Relaxed structures: RbKCaH4

Shear strain was applied to RbKCaH4 between [001] and [100]. The strain is the decrease of the right angle between them, in hundredths of a radian. Only the atoms relaxed in the strained cells.

RbKCaH4 (I4mm), relaxed in BEEF-vdW (VASP):
{"group": "I4mm", "cell": {"a": 4.498, "c": 14.713}, "sites": [["Ca", "2a", 0, 0, 0.3492], ["H", "2a", 0, 0, 0.1932], ["H", "2a", 0, 0, 0.5095], ["H", "4b", 0, 0.5, 0.3468], ["K", "2a", 0, 0, 0.7032], ["Rb", "2a", 0, 0, 0.0011]]}

RbKCaH4 (I4mm), relaxed in PBEsol+D3(BJ) (VASP):
{"group": "I4mm", "cell": {"a": 4.325, "c": 14.043}, "sites": [["Ca", "2a", 0, 0, 0.3502], ["H", "2a", 0, 0, 0.1911], ["H", "2a", 0, 0, 0.5122], ["H", "4b", 0, 0.5, 0.3468], ["K", "2a", 0, 0, 0.7029], ["Rb", "2a", 0, 0, 0.9997]]}

RbKCaH4 (I4mm), relaxed in revTPSS (VASP):
{"group": "I4mm", "cell": {"a": 4.45, "c": 14.475}, "sites": [["Ca", "2a", 0, 0, 0.3497], ["H", "2a", 0, 0, 0.1922], ["H", "2a", 0, 0, 0.5101], ["H", "4b", 0, 0.5, 0.3473], ["K", "2a", 0, 0, 0.7037], ["Rb", "2a", 0, 0, 0.9994]]}

RbKCaH4 (I4mm), relaxed in LDA (CP2K):
{"group": "I4mm", "cell": {"a": 4.306, "c": 13.785}, "sites": [["Ca", "2a", 0, 0, 0.3503], ["H", "2a", 0, 0, 0.1914], ["H", "2a", 0, 0, 0.5124], ["H", "4b", 0, 0.5, 0.3466], ["K", "2a", 0, 0, 0.7007], ["Rb", "2a", 0, 0, 0.0018]]}

RbKCaH4 (I4mm), +1.8% shear strain between [001] and [100], relaxed in r2SCAN (our DFT code):
{"group": "Cm", "cell": {"a": 15.067, "b": 4.441, "c": 4.441, "beta": 106.11}, "sites": [["Ca", "2a", 0.3496, 0, 0.3495], ["H", "2a", 0.01, 0.5, 0.506], ["H", "2a", 0.1926, 0, 0.1989], ["H", "2a", 0.3471, 0, 0.8471], ["H", "2a", 0.3471, 0.5, 0.3475], ["K", "2a", 0.2038, 0.5, 0.7059], ["Rb", "2a", 0.4994, 0.5, 0.9949]]}

RbKCaH4 (I4mm), +1.8% shear strain between [001] and [100], relaxed in PBEsol (our DFT code):
{"group": "Cm", "cell": {"a": 14.888, "b": 4.402, "c": 4.403, "beta": 106.17}, "sites": [["Ca", "2a", 0.1501, 0.5, 0.6503], ["H", "2a", 0.1529, 0, 0.6525], ["H", "2a", 0.1529, 0.5, 0.1529], ["H", "2a", 0.3079, 0.5, 0.8018], ["H", "2a", 0.4894, 0, 0.4931], ["K", "2a", 0.2966, 0, 0.2946], ["Rb", "2a", 0.0006, 0, 0.0051]]}

RbKCaH4 (I4mm), +1.8% shear strain between [001] and [100], relaxed in BEEF-vdW (VASP):
{"group": "Cm", "cell": {"a": 15.307, "b": 4.498, "c": 4.498, "beta": 106.06}, "sites": [["Ca", "2a", 0.3492, 0, 0.3491], ["H", "2a", 0.0095, 0.5, 0.5057], ["H", "2a", 0.1932, 0, 0.199], ["H", "2a", 0.3468, 0, 0.8468], ["H", "2a", 0.3468, 0.5, 0.3471], ["K", "2a", 0.2032, 0.5, 0.7052], ["Rb", "2a", 0.0011, 0, 0.9968]]}

RbKCaH4 (I4mm), +1.8% shear strain between [001] and [100], relaxed in PBEsol+D3(BJ) (VASP):
{"group": "Cm", "cell": {"a": 14.619, "b": 4.325, "c": 4.325, "beta": 106.17}, "sites": [["Ca", "2a", 0.3502, 0, 0.3499], ["H", "2a", 0.0122, 0.5, 0.5081], ["H", "2a", 0.1911, 0, 0.1976], ["H", "2a", 0.3468, 0, 0.8467], ["H", "2a", 0.3468, 0.5, 0.3468], ["K", "2a", 0.2028, 0.5, 0.7057], ["Rb", "2a", 0.4998, 0.5, 0.9948]]}

RbKCaH4 (I4mm), +1.8% shear strain between [001] and [100], relaxed in revTPSS (VASP):
{"group": "Cm", "cell": {"a": 15.068, "b": 4.45, "c": 4.451, "beta": 106.15}, "sites": [["Ca", "2a", 0.3497, 0, 0.3491], ["H", "2a", 0.0101, 0.5, 0.5065], ["H", "2a", 0.1923, 0, 0.2038], ["H", "2a", 0.3472, 0, 0.8468], ["H", "2a", 0.3473, 0.5, 0.3466], ["K", "2a", 0.2037, 0.5, 0.7028], ["Rb", "2a", 0.4995, 0.5, 0.9941]]}

RbKCaH4 (I4mm), +1.8% shear strain between [001] and [100], relaxed in HSE06 (our DFT code):
{"group": "Cm", "cell": {"a": 15.087, "b": 4.456, "c": 4.456, "beta": 106.14}, "sites": [["Ca", "2a", 0.3496, 0, 0.3494], ["H", "2a", 0.0099, 0.5, 0.5062], ["H", "2a", 0.1926, 0, 0.199], ["H", "2a", 0.3472, 0, 0.8472], ["H", "2a", 0.3472, 0.5, 0.3477], ["K", "2a", 0.2034, 0.5, 0.7046], ["Rb", "2a", 0.4999, 0.5, 0.9956]]}

RbKCaH4 (I4mm), +1.8% shear strain between [001] and [100], relaxed in LDA (CP2K):
{"group": "Cm", "cell": {"a": 14.369, "b": 4.306, "c": 4.306, "beta": 106.4}, "sites": [["Ca", "2a", 0.1497, 0.5, 0.6503], ["H", "2a", 0.1534, 0, 0.6539], ["H", "2a", 0.1534, 0.5, 0.1537], ["H", "2a", 0.3087, 0.5, 0.7985], ["H", "2a", 0.4876, 0, 0.4915], ["K", "2a", 0.2993, 0, 0.2995], ["Rb", "2a", 0.4981, 0.5, 0.003]]}

RbKCaH4 (I4mm), +3.6% shear strain between [001] and [100], relaxed in r2SCAN (our DFT code):
{"group": "Cm", "cell": {"a": 14.992, "b": 4.441, "c": 4.441, "beta": 105.16}, "sites": [["Ca", "2a", 0.3496, 0, 0.3494], ["H", "2a", 0.01, 0.5, 0.5019], ["H", "2a", 0.1926, 0, 0.2051], ["H", "2a", 0.347, 0, 0.8471], ["H", "2a", 0.3471, 0.5, 0.3479], ["K", "2a", 0.2038, 0.5, 0.7079], ["Rb", "2a", 0.4995, 0.5, 0.9904]]}

RbKCaH4 (I4mm), +3.6% shear strain between [001] and [100], relaxed in PBEsol (our DFT code):
{"group": "Cm", "cell": {"a": 14.814, "b": 4.402, "c": 4.403, "beta": 105.22}, "sites": [["Ca", "2a", 0.1501, 0.5, 0.6505], ["H", "2a", 0.1528, 0, 0.652], ["H", "2a", 0.1529, 0.5, 0.153], ["H", "2a", 0.3079, 0.5, 0.7956], ["H", "2a", 0.4894, 0, 0.4968], ["K", "2a", 0.2966, 0, 0.2929], ["Rb", "2a", 0.0005, 0, 0.0095]]}

RbKCaH4 (I4mm), +3.6% shear strain between [001] and [100], relaxed in BEEF-vdW (VASP):
{"group": "Cm", "cell": {"a": 15.23, "b": 4.498, "c": 4.499, "beta": 105.11}, "sites": [["Ca", "2a", 0.3492, 0, 0.349], ["H", "2a", 0.0095, 0.5, 0.502], ["H", "2a", 0.1931, 0, 0.2042], ["H", "2a", 0.3467, 0, 0.8469], ["H", "2a", 0.3468, 0.5, 0.3476], ["K", "2a", 0.2032, 0.5, 0.7073], ["Rb", "2a", 0.0011, 0, 0.9927]]}

RbKCaH4 (I4mm), +3.6% shear strain between [001] and [100], relaxed in PBEsol+D3(BJ) (VASP):
{"group": "Cm", "cell": {"a": 14.546, "b": 4.325, "c": 4.325, "beta": 105.22}, "sites": [["Ca", "2a", 0.3502, 0, 0.3497], ["H", "2a", 0.0122, 0.5, 0.504], ["H", "2a", 0.191, 0, 0.2039], ["H", "2a", 0.3467, 0, 0.8466], ["H", "2a", 0.3468, 0.5, 0.3469], ["K", "2a", 0.2028, 0.5, 0.7087], ["Rb", "2a", 0.4999, 0.5, 0.9899]]}

RbKCaH4 (I4mm), +3.6% shear strain between [001] and [100], relaxed in revTPSS (VASP):
{"group": "Cm", "cell": {"a": 14.992, "b": 4.45, "c": 4.451, "beta": 105.2}, "sites": [["Ca", "2a", 0.3497, 0, 0.3493], ["H", "2a", 0.0101, 0.5, 0.5045], ["H", "2a", 0.1921, 0, 0.2036], ["H", "2a", 0.3473, 0, 0.8473], ["H", "2a", 0.3474, 0.5, 0.3485], ["K", "2a", 0.2035, 0.5, 0.706], ["Rb", "2a", 0.4995, 0.5, 0.9905]]}

RbKCaH4 (I4mm), +3.6% shear strain between [001] and [100], relaxed in HSE06 (our DFT code):
{"group": "Cm", "cell": {"a": 15.012, "b": 4.456, "c": 4.457, "beta": 105.2}, "sites": [["Ca", "2a", 0.3496, 0, 0.3493], ["H", "2a", 0.0099, 0.5, 0.5025], ["H", "2a", 0.1925, 0, 0.2055], ["H", "2a", 0.3471, 0, 0.8472], ["H", "2a", 0.3472, 0.5, 0.3482], ["K", "2a", 0.2034, 0.5, 0.7056], ["Rb", "2a", 0.5, 0.5, 0.9914]]}

RbKCaH4 (I4mm), +3.6% shear strain between [001] and [100], relaxed in LDA (CP2K):
{"group": "Cm", "cell": {"a": 14.296, "b": 4.306, "c": 4.307, "beta": 105.46}, "sites": [["Ca", "2a", 0.1497, 0.5, 0.6508], ["H", "2a", 0.1534, 0, 0.6545], ["H", "2a", 0.1535, 0.5, 0.1541], ["H", "2a", 0.3088, 0.5, 0.7879], ["H", "2a", 0.4876, 0, 0.4954], ["K", "2a", 0.2993, 0, 0.3], ["Rb", "2a", 0.498, 0.5, 0.0077]]}

RbKCaH4 (I4mm), +5.4% shear strain between [001] and [100], relaxed in r2SCAN (our DFT code):
{"group": "Cm", "cell": {"a": 14.917, "b": 4.441, "c": 4.442, "beta": 104.21}, "sites": [["Ca", "2a", 0.3497, 0, 0.3492], ["H", "2a", 0.01, 0.5, 0.4979], ["H", "2a", 0.1925, 0, 0.2114], ["H", "2a", 0.347, 0, 0.847], ["H", "2a", 0.3472, 0.5, 0.3484], ["K", "2a", 0.2037, 0.5, 0.7099], ["Rb", "2a", 0.4996, 0.5, 0.9859]]}

RbKCaH4 (I4mm), +5.4% shear strain between [001] and [100], relaxed in PBEsol (our DFT code):
{"group": "Cm", "cell": {"a": 14.74, "b": 4.402, "c": 4.404, "beta": 104.26}, "sites": [["Ca", "2a", 0.1501, 0.5, 0.6507], ["H", "2a", 0.1527, 0, 0.6516], ["H", "2a", 0.153, 0.5, 0.1531], ["H", "2a", 0.308, 0.5, 0.7898], ["H", "2a", 0.4894, 0, 0.5006], ["K", "2a", 0.2967, 0, 0.2907], ["Rb", "2a", 0.0004, 0, 0.0139]]}

RbKCaH4 (I4mm), +5.4% shear strain between [001] and [100], relaxed in BEEF-vdW (VASP):
{"group": "Cm", "cell": {"a": 15.155, "b": 4.498, "c": 4.5, "beta": 104.15}, "sites": [["Ca", "2a", 0.3492, 0, 0.3489], ["H", "2a", 0.0095, 0.5, 0.4982], ["H", "2a", 0.193, 0, 0.2102], ["H", "2a", 0.3467, 0, 0.8468], ["H", "2a", 0.3469, 0.5, 0.3479], ["K", "2a", 0.2031, 0.5, 0.7092], ["Rb", "2a", 0.0012, 0, 0.9885]]}

RbKCaH4 (I4mm), +5.4% shear strain between [001] and [100], relaxed in PBEsol+D3(BJ) (VASP):
{"group": "Cm", "cell": {"a": 14.474, "b": 4.325, "c": 4.326, "beta": 104.27}, "sites": [["Ca", "2a", 0.3502, 0, 0.3494], ["H", "2a", 0.0123, 0.5, 0.4999], ["H", "2a", 0.1909, 0, 0.2105], ["H", "2a", 0.3467, 0, 0.8465], ["H", "2a", 0.3469, 0.5, 0.347], ["K", "2a", 0.2028, 0.5, 0.7115], ["Rb", "2a", 0.5, 0.5, 0.985]]}

RbKCaH4 (I4mm), +5.4% shear strain between [001] and [100], relaxed in revTPSS (VASP):
{"group": "Cm", "cell": {"a": 14.918, "b": 4.45, "c": 4.452, "beta": 104.24}, "sites": [["Ca", "2a", 0.3497, 0, 0.3497], ["H", "2a", 0.0102, 0.5, 0.498], ["H", "2a", 0.1921, 0, 0.2067], ["H", "2a", 0.3472, 0, 0.8476], ["H", "2a", 0.3473, 0.5, 0.3499], ["K", "2a", 0.2036, 0.5, 0.7108], ["Rb", "2a", 0.4996, 0.5, 0.987]]}

RbKCaH4 (I4mm), +5.4% shear strain between [001] and [100], relaxed in HSE06 (our DFT code):
{"group": "Cm", "cell": {"a": 14.938, "b": 4.456, "c": 4.457, "beta": 104.24}, "sites": [["Ca", "2a", 0.3496, 0, 0.3492], ["H", "2a", 0.0099, 0.5, 0.4987], ["H", "2a", 0.1924, 0, 0.2118], ["H", "2a", 0.3471, 0, 0.8472], ["H", "2a", 0.3473, 0.5, 0.3488], ["K", "2a", 0.2033, 0.5, 0.707], ["Rb", "2a", 0.0001, 0, 0.9871]]}

RbKCaH4 (I4mm), +5.4% shear strain between [001] and [100], relaxed in LDA (CP2K):
{"group": "Cm", "cell": {"a": 14.224, "b": 4.306, "c": 4.307, "beta": 104.51}, "sites": [["Ca", "2a", 0.1497, 0.5, 0.6513], ["H", "2a", 0.1533, 0, 0.6547], ["H", "2a", 0.1537, 0.5, 0.1544], ["H", "2a", 0.3089, 0.5, 0.7785], ["H", "2a", 0.4876, 0, 0.4994], ["K", "2a", 0.2994, 0, 0.2998], ["Rb", "2a", 0.4978, 0.5, 0.0122]]}
